Relaxed structures: SnSiGe2

One point defect at a time was put into SnSiGe2: Ge-on-Si antisite; Sn vacancy; Ge interstitial. The perfect cell has 32 atoms. Its lattice was held, and the atoms relaxed.

SnSiGe2 (Pmn21), relaxed in r2SCAN:
{"group": "Pmn2_1", "cell": {"a": 4.114, "b": 8.254, "c": 5.825}, "sites": [["Ge", "2a", 0, 0.1417, 0.2253], ["Ge", "2a", 0, 0.6075, 0.2726], ["Si", "2a", 0, 0.3854, 0.0027], ["Sn", "2a", 0, 0.865, 0.9994]]}

A neutral Ge-on-Si antisite in SnSiGe2 (Pmn21), 32-atom cell, relaxed in r2SCAN:
32
Lattice="-8.2279 0 -5.8254 8.2279 0 -5.8254 0 -8.2537 -5.8254" pbc="T T T"
Ge -2.059 -7.086 -13.246
Ge 2.059 -7.086 -13.246
Sn -4.114 -7.14 -11.653
Sn 0 -7.128 -11.653
Sn 4.114 -7.14 -11.653
Si 0 -3.181 -11.634
Ge 0 -1.173 -10.338
Ge -4.118 -5.018 -10.066
Ge 0 -5.009 -10.061
Ge 4.118 -5.018 -10.066
Si -6.168 -5.078 -8.715
Si -2.063 -5.077 -8.729
Si 2.063 -5.077 -8.729
Si 6.168 -5.078 -8.715
Sn -2.062 -1.108 -8.749
Sn 2.062 -1.108 -8.749
Ge -2.059 -7.081 -7.422
Ge 2.059 -7.081 -7.422
Ge -2.094 -3.237 -7.175
Ge 2.094 -3.237 -7.175
Ge -6.177 -3.24 -7.149
Ge 6.177 -3.24 -7.149
Sn 0 -7.147 -5.829
Si -4.125 -3.182 -5.81
Ge 0 -3.182 -5.815
Si 4.125 -3.182 -5.81
Ge -4.111 -1.169 -4.517
Ge 4.111 -1.169 -4.517
Ge 0 -1.135 -4.487
Ge 0 -5.049 -4.213
Sn -2.063 -1.11 -2.909
Sn 2.063 -1.11 -2.909

A neutral Ge-on-Si antisite in SnSiGe2 (Pmn21), 32-atom cell, relaxed in PBEsol:
32
Lattice="-8.213 0 -5.8157 8.213 0 -5.8157 0 -8.2369 -5.8157" pbc="T T T"
Ge -2.056 -7.074 -13.227
Ge 2.056 -7.074 -13.227
Sn -4.107 -7.12 -11.631
Sn 0 -7.107 -11.631
Sn 4.107 -7.12 -11.631
Si 0 -3.176 -11.618
Ge 0 -1.169 -10.324
Ge -4.11 -5.004 -10.046
Ge 0 -4.994 -10.041
Ge 4.11 -5.004 -10.046
Si -6.156 -5.066 -8.703
Si -2.06 -5.066 -8.718
Si 2.06 -5.066 -8.718
Si 6.156 -5.066 -8.703
Sn -2.059 -1.112 -8.732
Sn 2.059 -1.112 -8.732
Ge -2.056 -7.068 -7.413
Ge 2.056 -7.068 -7.413
Ge -2.092 -3.235 -7.162
Ge 2.092 -3.235 -7.162
Ge -6.166 -3.238 -7.134
Ge 6.166 -3.238 -7.134
Sn 0 -7.128 -5.816
Si -4.118 -3.178 -5.804
Ge 0 -3.177 -5.808
Si 4.118 -3.178 -5.804
Ge -4.103 -1.166 -4.514
Ge 4.103 -1.166 -4.514
Ge 0 -1.13 -4.482
Ge 0 -5.035 -4.202
Sn -2.06 -1.113 -2.9
Sn 2.06 -1.113 -2.9

A neutral Sn vacancy in SnSiGe2 (Pmn21), 32-atom cell, relaxed in r2SCAN:
31
Lattice="-8.2279 0 -5.8254 8.2279 0 -5.8254 0 -8.2537 -5.8254" pbc="T T T"
Ge -2.154 -7.131 -13.229
Ge 2.154 -7.131 -13.229
Sn -4.373 -7.16 -11.7
Sn 4.373 -7.16 -11.7
Sn 0 -7.161 -11.648
Si 0 -3.087 -11.622
Ge 0 -0.892 -10.557
Ge -4.111 -5.07 -10.062
Ge 4.111 -5.07 -10.062
Ge 0 -4.97 -10.096
Sn -1.966 -1.127 -8.797
Sn 1.966 -1.127 -8.797
Si -6.141 -5.101 -8.696
Si -2.008 -5.137 -8.721
Si 2.008 -5.137 -8.721
Si 6.141 -5.101 -8.696
Ge -1.508 -7.086 -7.315
Ge 1.508 -7.086 -7.315
Ge -2.067 -3.272 -7.18
Ge 2.067 -3.272 -7.18
Ge -6.178 -3.207 -7.144
Ge 6.178 -3.207 -7.144
Si 0 -3.263 -5.872
Si -4.105 -3.187 -5.787
Si 4.105 -3.187 -5.787
Ge 0 -1.262 -4.525
Ge -4.141 -1.152 -4.493
Ge 4.141 -1.152 -4.493
Ge 0 -4.917 -4.129
Sn -2.03 -1.057 -2.896
Sn 2.03 -1.057 -2.896

A neutral Sn vacancy in SnSiGe2 (Pmn21), 32-atom cell, relaxed in PBEsol:
31
Lattice="-8.213 0 -5.8157 8.213 0 -5.8157 0 -8.2369 -5.8157" pbc="T T T"
Ge -2.154 -7.104 -13.218
Ge 2.154 -7.104 -13.218
Sn -4.358 -7.14 -11.677
Sn 4.358 -7.14 -11.677
Sn 0 -7.139 -11.628
Si 0 -3.055 -11.601
Ge 0 -0.792 -10.616
Ge 0 -4.947 -10.065
Ge -4.101 -5.058 -10.027
Ge 4.101 -5.058 -10.027
Sn -1.935 -1.115 -8.796
Sn 1.935 -1.115 -8.796
Si -6.169 -5.088 -8.72
Si -2.002 -5.138 -8.685
Si 2.002 -5.138 -8.685
Si 6.169 -5.088 -8.72
Ge -1.455 -7.065 -7.217
Ge 1.455 -7.065 -7.217
Ge -2.047 -3.255 -7.162
Ge 2.047 -3.255 -7.162
Ge -6.175 -3.212 -7.143
Ge 6.175 -3.212 -7.143
Si 0 -3.271 -5.826
Si -4.103 -3.184 -5.786
Si 4.103 -3.184 -5.786
Ge 0 -1.247 -4.508
Ge -4.133 -1.15 -4.48
Ge 4.133 -1.15 -4.48
Ge 0 -5.143 -4.282
Sn -2.029 -1.029 -2.862
Sn 2.029 -1.029 -2.862

A neutral Ge interstitial in SnSiGe2 (Pmn21), 32-atom cell, relaxed in r2SCAN:
33
Lattice="-8.2279 0 -5.8254 8.2279 0 -5.8254 0 -8.2537 -5.8254" pbc="T T T"
Ge 1.945 -7.086 -13.371
Ge -2.057 -7.084 -13.207
Sn 3.917 -7.165 -11.702
Sn -4.121 -7.15 -11.627
Sn 0.007 -7.15 -11.627
Si 0.017 -3.239 -11.639
Ge 0.032 -1.228 -10.361
Ge 6.171 -6.878 -10.248
Ge -4.065 -5.031 -10.047
Ge -0.049 -5.031 -10.047
Ge 4 -4.94 -9.991
Si -2.057 -5.09 -8.718
Si -6.071 -5.026 -8.726
Si 1.957 -5.026 -8.726
Si 6.171 -5.009 -8.747
Sn -2.057 -1.163 -8.737
Sn 2.069 -1.177 -8.747
Ge 2.169 -7.086 -7.546
Ge -2.057 -7.066 -7.379
Ge -6.147 -3.253 -7.109
Ge -2.057 -3.301 -7.116
Ge 2.033 -3.253 -7.109
Ge 6.171 -3.23 -7.116
Sn 0.197 -7.165 -5.876
Si -4.105 -3.191 -5.801
Si -0.009 -3.191 -5.801
Si 4.097 -3.239 -5.813
Ge -4.093 -1.187 -4.503
Ge -0.021 -1.187 -4.503
Ge 4.082 -1.228 -4.535
Ge 0.114 -4.94 -4.166
Sn 2.045 -1.177 -2.922
Sn -2.057 -1.107 -2.878

A neutral Ge interstitial in SnSiGe2 (Pmn21), 32-atom cell, relaxed in PBEsol:
33
Lattice="-8.213 0 -5.8157 8.213 0 -5.8157 0 -8.2369 -5.8157" pbc="T T T"
Ge 1.9 -7.081 -13.395
Ge -2.053 -7.074 -13.157
Sn 3.879 -7.098 -11.726
Sn -4.128 -7.111 -11.587
Sn 0.022 -7.111 -11.587
Si -0.005 -3.205 -11.623
Ge -0.006 -1.176 -10.353
Ge 6.16 -7.028 -10.225
Ge -4.074 -4.983 -10.018
Ge -0.033 -4.983 -10.018
Ge 4.024 -4.958 -9.995
Si -2.053 -5.081 -8.708
Si -6.093 -4.998 -8.711
Si 1.986 -4.998 -8.711
Si 6.16 -5.038 -8.719
Sn -2.053 -1.213 -8.653
Sn 2.046 -1.197 -8.747
Ge 2.207 -7.081 -7.58
Ge -2.053 -7.054 -7.361
Ge -2.053 -3.346 -7.063
Ge -6.146 -3.245 -7.076
Ge 2.04 -3.245 -7.076
Ge 6.16 -3.234 -7.118
Sn 0.228 -7.098 -5.91
Si -4.101 -3.182 -5.784
Si -0.006 -3.182 -5.784
Si 4.111 -3.205 -5.807
Ge -4.088 -1.177 -4.496
Ge -0.018 -1.177 -4.496
Ge 4.113 -1.176 -4.537
Ge 0.082 -4.958 -4.179
Sn 2.06 -1.197 -2.931
Sn -2.053 -1.109 -2.87
